Computed properties of Mo4Se7Te (P3m1)

Mo4Se7Te was modelled from W4Se7Te (P3m1; itself made from WSe2 by substitution) by replacing W by Mo.

The geometry is from PBE+D3(BJ) (our DFT code, 420 eV cutoff) under symmetry constraints. Single-point runs followed with the hybrid HSE06@PBE (GPAW).

Computing times, on virtual CPUs of a shared Intel Xeon (Granite Rapids) server
Method | k-points | One run
PBE+D3(BJ) (our DFT code) | 11×11×1 | 2.8 min on 1 CPU
HSE06@PBE (GPAW) | 6×6×1 | not given
One run is the wall time to compute the 12-atom cell from scratch, at fixed geometry with those k-points, plus any analysis of its bands, orbitals and charges, which differs between methods.

Spin-orbit coupling is left out of the properties listed below, though the crystal holds Te. In PBE+D3(BJ), the conduction edge lies off the points of symmetry and was only roughly located, which at times puts the electron mass 10% or more off.

Trigonal, P3m1 (No. 156), with a = 3.304 Å, c = 25.709 Å
Se 1b (1/3, 2/3, 0.4456), 1c (2/3, 1/3, 0.1855), 1c (2/3, 1/3, 0.0560), 1b (1/3, 2/3, 0.9387), 1c (2/3, 1/3, 0.6920), 1b (1/3, 2/3, 0.8092), 1c (2/3, 1/3, 0.5625)
Te 1b (1/3, 2/3, 0.3071)
Mo 1c (2/3, 1/3, 0.3814), 1b (1/3, 2/3, 0.1208), 1c (2/3, 1/3, 0.8740), 1b (1/3, 2/3, 0.6273)

Property | PBE+D3(BJ) | HSE06@PBE
Band gap (eV) | 0.52 | 0.96
Formation energy (eV/atom) | −0.617 | n/a
Volume per atom (Å³) | 20.25 | n/a
Harmonic-mean electron mass (m_e) | 0.581 | n/a
Harmonic-mean hole mass (m_e) | 1.39 | n/a

In PBE+D3(BJ) the gap is indirect; the valence edge is mainly Mo d and Se p; the conduction edge is mainly Mo d.